Crystal record: Hf3PtCu2Zn3 (P-62m)

Hf3PtCu2Zn3 was modelled from Hf3AuCu2Zn3 (P-62m) by replacing Au by Pt.

Method
We optimised the atoms and lattice with plane-wave PBEsol in VASP, keeping the symmetry. We then ran the hybrid HSE06 (VASP) on the result. For comparison we relaxed it with r2SCAN (GPAW).

Computing times, on virtual CPUs of a shared Intel Xeon server
Method | k-points | One run
PBEsol (VASP) | 5×5×9 | not given
TM (VASP) | 5×5×9 | not given
r2SCAN (GPAW) | 5×5×9 | 13 min on 8 CPUs
HSE06 (VASP) | 6×6×10 | not given
One run is the wall time to compute the 9-atom cell from scratch, at fixed geometry with those k-points, plus any analysis of its bands, orbitals and charges, which differs between methods. HSE06 (VASP) takes its exact exchange from every second k-point along each axis.

HSE06 tends to make a metal's bands too wide and its moments too large, so a GGA is often nearer to measurement. The density of states is a broadened average over interpolated bands, and can be 20% or more from the value at the Fermi level itself.

Structure
The crystal is hexagonal (P-62m). Its primitive cell in extended XYZ format, in Å:
9
Lattice="6.8307 0 0 -3.4153 5.9155 0 0 0 3.5377" pbc="T T T"
Cu 3.415 1.972 1.769
Cu 0 3.944 1.769
Zn -0.934 1.617 1.769
Zn 1.868 0 1.769
Zn 2.482 4.298 1.769
Hf -2.044 3.54 0
Hf 4.087 0 0
Hf 1.372 2.376 0
Pt 0 0 0

Properties
Property | Method and value
Formation energy (eV/atom) | PBEsol gives −0.387, r2SCAN gives −0.416
Volume per atom (Å³) | PBEsol gives 15.88, r2SCAN gives 16.23
Density of states at E_F (states/eV per atom) | PBEsol gives 0.83, HSE06 gives 0.50, r2SCAN gives 0.70

It has no band gap in PBEsol. It has none in HSE06 either. The machine-learned potential MACE-MPA-0 has no result, as it relaxes the crystal to another structure.